Relaxed structures: Ba5SrO6

One point defect at a time was put into Ba5SrO6: O vacancy (next to 4 Ba and 2 Sr); Ba vacancy (site 1 of 3). The perfect cell has 24 atoms. Its lattice was held, and the atoms relaxed.

Ba5SrO6 (C2/m), relaxed in PBEsol (VASP):
{"group": "C2/m", "cell": {"a": 20.081, "b": 3.865, "c": 6.706, "beta": 109.39}, "sites": [["Ba", "2c", 0, 0, 0.5], ["Ba", "4i", 0.1647, 0, 0.0003], ["Ba", "4i", 0.165, 0.5, 0.4958], ["O", "4i", 0.0782, 0, 0.2342], ["O", "4i", 0.0813, 0.5, 0.7603], ["O", "4i", 0.248, 0, 0.7394], ["Sr", "2b", 0, 0.5, 0]]}

A neutral O vacancy (next to 4 Ba and 2 Sr) in Ba5SrO6 (C2/m), 24-atom cell, spin-polarized, relaxed in PBEsol (VASP):
23
Lattice="0 7.7292 0 2.2289 3.8646 -6.3248 -10.0403 -1.9323 -0.0035" pbc="T T T"
Sr -7.755 3.761 -6.254
Ba -1.161 7.724 -6.294
Sr -7.753 7.827 -6.258
O -6.785 5.804 -4.884
O -6.802 1.927 -4.846
O 0.084 5.792 -4.823
O 0.077 9.665 -4.822
O -3.333 3.859 -4.663
O -3.286 7.734 -4.685
Ba -8.868 1.935 -3.211
Ba -2.256 1.887 -3.196
Ba -5.582 3.876 -3.168
Ba -2.255 5.846 -3.204
Ba -5.609 7.718 -3.16
Ba 1.105 7.728 -3.175
O -4.465 1.947 -1.659
O -4.472 5.784 -1.647
O -7.895 0.006 -1.512
O -7.916 3.857 -1.499
O -1.027 7.733 -1.458
Ba -3.299 0.002 -0.009
Ba -6.765 1.922 -0.015
Ba -6.71 5.809 -0.02

A neutral Ba vacancy (site 1 of 3) in Ba5SrO6 (C2/m), 24-atom cell, spin-polarized, relaxed in PBEsol (VASP):
23
Lattice="0 7.7292 0 2.2289 3.8646 -6.3248 -10.0403 -1.9323 -0.0035" pbc="T T T"
Sr -7.802 3.844 -6.317
Sr -7.786 7.751 -6.283
O 0.094 5.85 -4.896
O -6.718 5.817 -4.808
O 0.009 9.624 -4.826
O -6.977 1.909 -4.694
O -3.216 7.574 -4.571
O -3.182 4.006 -4.545
Ba -5.527 3.871 -3.261
Ba -2.259 1.903 -3.196
Ba 1.006 3.86 -3.2
Ba -5.569 7.735 -3.233
Ba -2.077 5.805 -3.105
Ba -8.818 5.804 -3.029
O -4.279 5.797 -1.781
O -7.978 0.195 -1.688
O -4.486 1.935 -1.648
O -8.064 3.684 -1.644
O -1.082 3.801 -1.392
O -0.99 7.76 -1.416
Ba -3.439 -0.046 -0.039
Ba -6.741 1.974 -0.039
Ba -3.39 3.892 -0.008
